Relaxed structures: Ir2Si

In Ir2Si, one Si atom in 8 was replaced by Al, Ga or Sb. All runs used one cell of 24 atoms, in which the atoms and the lattice relaxed.

Al substituting for Si in Ir2Si (Pnma), 1 in 8, relaxed in r2SCAN:
24
Lattice="-5.2736 3.9938 -0.0022 5.2736 3.9938 0.0022 -0.0032 -3.9938 -7.6809" pbc="T T T"
Ir -1.81 0.998 -7.169
Ir 3.492 0.998 -7.124
Si -4.192 0.998 -6.892
Si 1.072 0.998 -6.883
Ir -0.147 -0.98 -6.12
Ir -0.147 2.977 -6.12
Ir -2.781 3.035 -5.427
Ir 2.492 2.956 -5.424
Al -1.574 0.998 -4.631
Si 3.714 0.998 -4.603
Ir 0.895 0.998 -4.372
Ir 0.865 4.992 -4.419
Ir -0.84 -1.023 -3.256
Ir -0.84 3.02 -3.256
Si -3.69 2.98 -3.091
Si 1.584 3.01 -3.089
Ir -2.518 0.998 -2.253
Ir 2.751 0.998 -2.273
Ir 0.121 0.998 -1.546
Ir 0.132 4.992 -1.545
Si -1.083 2.998 -0.776
Si 4.191 2.992 -0.774
Ir -3.501 2.992 -0.565
Ir 1.773 2.999 -0.563

Al substituting for Si in Ir2Si (Pnma), 1 in 8, relaxed in PBEsol:
24
Lattice="-5.2509 3.9919 -0.0022 5.2509 3.9919 0.0022 -0.0031 -3.9919 -7.6562" pbc="T T T"
Ir -1.803 0.998 -7.148
Ir 3.478 0.998 -7.103
Si -4.191 0.998 -6.874
Si 1.054 0.998 -6.864
Ir -0.15 -0.979 -6.088
Ir -0.15 2.975 -6.088
Ir -2.773 3.031 -5.421
Ir 2.478 2.957 -5.418
Al -1.576 0.998 -4.614
Si 3.683 0.998 -4.586
Ir 0.893 0.998 -4.356
Ir 0.858 4.99 -4.403
Ir -0.837 -1.022 -3.247
Ir -0.837 3.018 -3.247
Si -3.66 2.979 -3.083
Si 1.591 3.009 -3.08
Ir 2.743 0.998 -2.254
Ir -2.502 0.998 -2.236
Ir 0.125 0.998 -1.553
Ir 0.136 4.99 -1.554
Si -1.064 2.997 -0.77
Si 4.187 2.991 -0.768
Ir -3.487 2.99 -0.562
Ir 1.764 2.998 -0.559

Al substituting for Si in Ir2Si (Pnma), 1 in 8, relaxed in HSE06:
24
Lattice="-5.2435 3.9715 -0.0028 5.2435 3.9715 0.0028 -0.004 -3.9715 -7.6702" pbc="T T T"
Ir -1.785 0.993 -7.159
Ir 3.481 0.993 -7.116
Si -4.164 0.993 -6.882
Si 1.063 0.993 -6.875
Ir -0.147 -0.977 -6.1
Ir -0.147 2.962 -6.1
Ir 2.477 2.942 -5.425
Ir -2.766 3.016 -5.427
Al -1.563 0.993 -4.624
Si 3.692 0.993 -4.6
Ir 0.901 0.993 -4.365
Ir 0.868 4.964 -4.41
Ir -0.848 -1.019 -3.255
Ir -0.848 3.005 -3.255
Si -3.672 2.965 -3.084
Si 1.571 2.992 -3.082
Ir 2.737 0.993 -2.259
Ir -2.501 0.993 -2.243
Ir 0.122 0.993 -1.555
Ir 0.133 4.964 -1.555
Si -1.077 2.981 -0.776
Si 4.167 2.976 -0.773
Ir -3.492 2.976 -0.562
Ir 1.752 2.981 -0.559

Ga substituting for Si in Ir2Si (Pnma), 1 in 8, relaxed in r2SCAN:
24
Lattice="-5.2854 3.9957 0.0003 5.2854 3.9957 -0.0003 0.0005 -3.9957 -7.6802" pbc="T T T"
Ir -1.806 0.999 -7.182
Ir 3.494 0.999 -7.125
Si -4.192 0.999 -6.895
Si 1.082 0.999 -6.88
Ir -0.139 -0.992 -6.131
Ir -0.139 2.99 -6.131
Ir -2.787 3.036 -5.418
Ir 2.498 2.957 -5.418
Ga -1.561 0.999 -4.637
Si 3.719 0.999 -4.604
Ir 0.915 0.999 -4.372
Ir 0.846 4.995 -4.425
Ir -0.835 -1.026 -3.239
Ir -0.835 3.024 -3.239
Si -3.706 2.985 -3.083
Si 1.579 3.008 -3.083
Ir -2.526 0.999 -2.259
Ir 2.76 0.999 -2.27
Ir 0.121 0.999 -1.541
Ir 0.137 4.995 -1.548
Si -1.087 2.998 -0.773
Si 4.198 2.995 -0.774
Ir -3.506 2.991 -0.568
Ir 1.779 3.002 -0.568

Ga substituting for Si in Ir2Si (Pnma), 1 in 8, relaxed in PBEsol:
24
Lattice="-5.2609 3.9944 0.0003 5.2609 3.9944 -0.0003 0.0004 -3.9944 -7.6563" pbc="T T T"
Ir -1.797 0.999 -7.16
Ir 3.48 0.999 -7.106
Si -4.191 0.999 -6.878
Si 1.062 0.999 -6.863
Ir -0.142 -0.991 -6.098
Ir -0.142 2.988 -6.098
Ir -2.777 3.034 -5.414
Ir 2.484 2.958 -5.414
Ga -1.568 0.999 -4.619
Si 3.687 0.999 -4.587
Ir 0.909 0.999 -4.357
Ir 0.841 4.993 -4.408
Ir -0.832 -1.024 -3.232
Ir -0.832 3.021 -3.232
Si -3.674 2.984 -3.075
Si 1.586 3.007 -3.076
Ir 2.751 0.999 -2.251
Ir -2.51 0.999 -2.241
Ir 0.139 4.993 -1.556
Ir 0.125 0.999 -1.55
Si -1.067 2.997 -0.767
Si 4.194 2.995 -0.768
Ir -3.491 2.99 -0.563
Ir 1.77 3.001 -0.563

Ga substituting for Si in Ir2Si (Pnma), 1 in 8, relaxed in HSE06:
24
Lattice="-5.2549 3.9746 -0.0007 5.2549 3.9746 0.0007 -0.001 -3.9746 -7.672" pbc="T T T"
Ir -1.783 0.994 -7.177
Ir 3.484 0.994 -7.12
Si -4.166 0.994 -6.888
Si 1.074 0.994 -6.873
Ir -0.141 -0.987 -6.113
Ir -0.141 2.975 -6.113
Ir 2.481 2.94 -5.421
Ir -2.774 3.022 -5.422
Ga -1.553 0.994 -4.633
Si 3.696 0.994 -4.601
Ir 0.92 0.994 -4.364
Ir 0.851 4.968 -4.416
Ir -0.843 -1.023 -3.238
Ir -0.843 3.011 -3.238
Si -3.687 2.971 -3.079
Si 1.568 2.991 -3.078
Ir 2.747 0.994 -2.256
Ir -2.51 0.994 -2.247
Ir 0.123 0.994 -1.551
Ir 0.137 4.968 -1.558
Si -1.081 2.982 -0.773
Si 4.174 2.98 -0.773
Ir -3.499 2.975 -0.566
Ir 1.756 2.987 -0.565

Sb substituting for Si in Ir2Si (Pnma), 1 in 8, relaxed in r2SCAN:
24
Lattice="-5.3327 4.0171 -0.0056 5.3327 4.0171 0.0056 -0.0081 -4.0171 -7.746" pbc="T T T"
Ir -1.848 1.004 -7.286
Ir 3.503 1.004 -7.202
Si -4.248 1.004 -6.989
Si 1.095 1.004 -6.958
Ir -0.13 -1.014 -6.237
Ir -0.13 3.023 -6.237
Ir 2.498 -0.913 -5.449
Ir 2.498 2.921 -5.449
Sb -1.592 1.004 -4.683
Si 3.771 1.004 -4.648
Ir 0.834 5.021 -4.453
Ir 0.929 1.004 -4.384
Ir 4.506 2.946 -3.233
Ir -0.827 3.08 -3.238
Si -3.765 3.011 -3.08
Si 1.567 3.015 -3.074
Ir -2.554 1.004 -2.262
Ir 2.784 1.004 -2.3
Ir 0.124 1.004 -1.536
Ir 0.151 5.021 -1.528
Si -1.103 3.014 -0.778
Si 4.23 3.012 -0.773
Ir -3.529 3.013 -0.586
Ir 1.804 3.013 -0.58

Sb substituting for Si in Ir2Si (Pnma), 1 in 8, relaxed in PBEsol:
24
Lattice="-5.3047 4.0168 -0.0072 5.3047 4.0168 0.0072 -0.0104 -4.0168 -7.7202" pbc="T T T"
Ir -1.839 1.004 -7.263
Ir 3.482 1.004 -7.178
Si -4.244 1.004 -6.965
Si 1.067 1.004 -6.938
Ir -0.139 -1.014 -6.198
Ir -0.139 3.022 -6.198
Ir 2.478 -0.918 -5.446
Ir 2.478 2.926 -5.446
Sb -1.597 1.004 -4.663
Si 3.73 1.004 -4.63
Ir 0.924 1.004 -4.371
Ir 0.822 5.021 -4.437
Ir 4.484 2.947 -3.223
Ir -0.82 3.078 -3.23
Si -3.726 3.01 -3.075
Si 1.579 3.015 -3.067
Ir 2.774 1.004 -2.281
Ir -2.535 1.004 -2.241
Ir 0.128 1.004 -1.544
Ir 0.152 5.021 -1.537
Si -1.08 3.012 -0.773
Si 4.225 3.013 -0.766
Ir -3.511 3.013 -0.582
Ir 1.794 3.013 -0.575

Sb substituting for Si in Ir2Si (Pnma), 1 in 8, relaxed in HSE06:
24
Lattice="-5.303 3.9957 -0.0062 5.303 3.9957 0.0062 -0.0089 -3.9957 -7.7292" pbc="T T T"
Ir -1.828 0.999 -7.273
Ir 3.489 0.999 -7.19
Si -4.227 0.999 -6.978
Si 1.084 0.999 -6.948
Ir -0.129 -1.01 -6.216
Ir -0.129 3.007 -6.216
Ir 2.485 -0.908 -5.438
Ir 2.485 2.906 -5.438
Sb -1.584 0.999 -4.677
Si 3.748 0.999 -4.635
Ir 0.926 0.999 -4.362
Ir 0.841 4.995 -4.434
Ir 4.47 2.932 -3.235
Ir -0.833 3.062 -3.241
Si -3.744 2.997 -3.073
Si 1.559 2.997 -3.067
Ir -2.539 0.999 -2.258
Ir 2.771 0.999 -2.285
Ir 0.122 0.999 -1.538
Ir 0.151 4.995 -1.536
Si -1.094 2.997 -0.775
Si 4.209 2.996 -0.769
Ir -3.519 2.996 -0.58
Ir 1.784 2.997 -0.574
